Computed properties of ZnSn2Bi (R3m)

The starting structure is a calculated one from the Alexandria database (agm005110250).

The geometry is from r2SCAN (VASP, 450 eV cutoff) under symmetry constraints. Single-point runs followed with the hybrid HSE06 (VASP). Values from PBEsol (VASP) and the machine-learned potential PET-MAD-S 1.6 follow a separate relaxation.

Computing times, on virtual CPUs of a shared Intel Xeon server
Method | k-points | One run
r2SCAN (VASP) | 10×10×10 | not given
r2SCAN (GPAW) | 10×10×10 | 8.6 min on 8 CPUs
PBEsol (VASP) | 10×10×10 | not given
TASK (VASP) | 10×10×10 | not given
sX-LDA (VASP) | 10×10×10 | not given
HSE06 (VASP) | 10×10×10 | not given
PET-MAD-S 1.6 | n/a | under 1 s on 1 CPU
One run is the wall time to compute the 4-atom cell from scratch, at fixed geometry with those k-points, plus any analysis of its bands, orbitals and charges, which differs between methods. sX-LDA (VASP) takes its exact exchange from every second k-point along each axis. HSE06 (VASP) takes its exact exchange from every second k-point along each axis.

The Fermi velocity is from interpolated bands, which at times puts it 10 to 20% too low. HSE06 tends to make a metal's bands too wide and its moments too large, so a GGA is often nearer to measurement. The density of states is a broadened average over interpolated bands, and can be 20% or more from the value at the Fermi level itself.

The crystal is trigonal (R3m). Its primitive cell in extended XYZ format, in Å:
4
Lattice="-4.3901 0 0 2.1951 -3.802 0 2.1951 1.2673 6.5054" pbc="T T T"
Zn 0 0 0.014
Sn 2.195 -1.267 5.321
Sn -2.195 -1.267 1.36
Bi 0 0 3.277

Formation energy (eV/atom): r2SCAN gives 0.167, PBEsol gives 0.076, PET-MAD-S 1.6 gives 0.160
Volume per atom (Å³): r2SCAN gives 27.15, PBEsol gives 26.44, PET-MAD-S 1.6 gives 27.08
Bulk modulus (GPa): PET-MAD-S 1.6 gives 50
Density of states at E_F (states/eV per atom): r2SCAN gives 0.40, HSE06 gives 0.36, PBEsol gives 0.41
Highest phonon at Γ (cm⁻¹): PBEsol gives 150, PET-MAD-S 1.6 gives 147
Mean Fermi velocity (10⁵ m/s): r2SCAN gives 9.2, HSE06 gives 10.0, PBEsol gives 8.8

It has no band gap in r2SCAN, and the states at the Fermi level are mainly Sn p and Bi p. It has none in sX-LDA or HSE06 either.

At 0 K, PBEsol finds no imaginary vibration at the zone centre. In r2SCAN it is unstable against its elements.